Computed properties of Sr5Si4 (C2/m)

The starting structure is a calculated one from the Alexandria database (agm005537092).

How was it computed?
The geometry is from r2SCAN (our DFT code, 500 eV cutoff) under symmetry constraints. Single-point runs followed with the hybrid HSE06 (our DFT code). Values from PBEsol (our DFT code) and the machine-learned potential MACE-MPA-0 follow a separate relaxation.

Computing times, on virtual CPUs of a shared AMD EPYC server
Method | k-points | One run
r2SCAN (our DFT code) | 8×8×4 | 85 s on 1 CPU
r2SCAN (VASP) | 8×8×4 | not given
PBEsol (our DFT code) | 8×8×4 | 48 s on 1 CPU
r2SCAN+D3(BJ)-ATM (our DFT code) | 8×8×4 | 53 s on 1 CPU
HSE06 (our DFT code) | 8×8×4 | 59 s on 8 CPUs
HISS (our DFT code) | 8×8×4 | 89 s on 8 CPUs
MACE-MPA-0 | n/a | under 1 s on 1 CPU
One run is the wall time to compute the 9-atom cell from scratch, at fixed geometry with those k-points, plus any analysis of its bands, orbitals and charges, which differs between methods.

HSE06 tends to make a metal's bands too wide and its moments too large, so a GGA is often nearer to measurement. The density of states is a broadened average over interpolated bands, and can be 20% or more from the value at the Fermi level itself.

What does the calculation predict?
Property | r2SCAN | HSE06 | PBEsol | MACE-MPA-0
Formation energy (eV/atom) | −0.491 | n/a | −0.453 | −0.400
Volume per atom (Å³) | 29.50 | n/a | 28.41 | 29.39
Bulk modulus (GPa) | n/a | n/a | 38 | 38
Density of states at E_F (states/eV per atom) | 0.34 | 0.27 | 0.41 | n/a
Shear modulus (GPa) | n/a | n/a | 26 | 24
Debye temperature from elasticity (K) | n/a | n/a | 294 | 284

It has no band gap in r2SCAN, and the states at the Fermi level are mainly Sr d and Si p. It has none in HSE06 or HISS either.

What is known of its stability?
At 0 K, PBEsol finds no imaginary vibration at the zone centre.

Where are the atoms?
The crystal is monoclinic (C2/m). Its primitive cell in POSCAR format:
Sr5Si4
1.0
5.6535 -2.4234 -0.0193
5.6535 2.4234 -0.0193
-3.8408 0 9.7029
Si Sr
4 5
Direct
0.4018 0.4018 0.392
0.5982 0.5982 0.608
0.4533 0.4533 0.1816
0.5467 0.5467 0.8184
0 0 0
0.1046 0.1046 0.399
0.8954 0.8954 0.601
0.2408 0.2408 0.8211
0.7592 0.7592 0.1789